Relaxed structures: RuPtAgAl

In RuPtAgAl, every Ru atom was replaced by Co or Ni. Each began in the structure of RuPtAgAl, and the atoms and the lattice relaxed within its symmetry.

CoPtAgAl (F-43m), held on the lattice of RuPtAgAl, spin-polarized, relaxed in PBEsol:
{"group": "F-43m", "cell": {"a": 6.158}, "sites": [["Ag", "4b", 0, 0, 0.5], ["Al", "4a", 0, 0, 0], ["Co", "4c", 0.25, 0.25, 0.25], ["Pt", "4d", 0.25, 0.25, 0.75]]}
